Tetragonal Co2NbSi2 from first principles

This crystal was derived from Co2HfSi2 (I4/mmm) by replacing Hf by Nb.

Method
r2SCAN: meta-GGA DFT (our DFT code), gave the structure
HSE06: hybrid DFT (our DFT code), relaxed for itself
PBEsol: plane-wave DFT (our DFT code), relaxed for itself

Computing times, on virtual CPUs of a shared AMD EPYC server
Method | k-points | One run
r2SCAN (our DFT code) | 11×11×11 | 35 s on 1 CPU
r2SCAN (VASP) | 11×11×11 | not given
PBEsol (our DFT code) | 11×11×11 | 26 s on 1 CPU
MS2 (GPAW) | 11×11×11 | not given
HSE06 (our DFT code) | 9×9×9 | 27 s on 4 CPUs
HSE12s (our DFT code) | 9×9×9 | 39 s on 4 CPUs
RPA@r2SCAN (VASP) | n/a | not given
One run is the wall time to compute the 5-atom cell from scratch, at fixed geometry with those k-points, plus any analysis of its bands, orbitals and charges, which differs between methods. The RPA's time for a cell covers about twenty starts of its program, on the primitive cell and several k-meshes, which count as one run.

The properties listed below are for a state with no moment on Co. HSE06 tends to make a metal's bands too wide and its moments too large, so a GGA is often nearer to measurement. The density of states is a broadened average over interpolated bands, and can be 20% or more from the value at the Fermi level itself.

Structure
The crystal is tetragonal (I4/mmm). Its primitive cell in JSON:
{"lattice_angstrom": [[0.0, -3.5992, 0.0], [-3.5992, 0.0, 0.0], [1.7996, -1.7996, -4.8517]], "species": ["Si", "Si", "Co", "Co", "Nb"], "fractional": [[0.3807, 0.6193, 0.2386], [0.6193, 0.3807, 0.7614], [0.75, 0.75, 0.5], [0.25, 0.25, 0.5], [0.0, 0.0, 0.0]]}

Properties
Property | Method and value
Formation energy (eV/atom) | r2SCAN gives −0.498, HSE06 gives −0.412, PBEsol gives −0.633
Volume per atom (Å³) | r2SCAN gives 12.57, HSE06 gives 12.38, PBEsol gives 12.48
Bulk modulus (GPa) | HSE06 gives 232, PBEsol gives 223
Density of states at E_F (states/eV per atom) | r2SCAN gives 0.44, HSE06 gives 0.33, PBEsol gives 0.49
Shear modulus (GPa) | HSE06 gives 132, PBEsol gives 117
Debye temperature from elasticity (K) | HSE06 gives 614, PBEsol gives 581

It has no band gap in r2SCAN, and the states at the Fermi level are mainly Co d and Nb d. It has none in HSE06 or HSE12s either.

Stability
At 0 K, r2SCAN finds no imaginary vibration at the zone centre. The RPA's numerical error is about 5 meV per atom in a crystal with a clear gap and 15 in one without, or at times three times that, so it doesn't resolve smaller differences. Its formation energies count from magnetic elements whose own energies can be 0.1 to 0.2 eV per atom off. In RPA@r2SCAN (VASP), at the r2SCAN geometry, this crystal's formation energy from the elements is −0.431 eV/atom.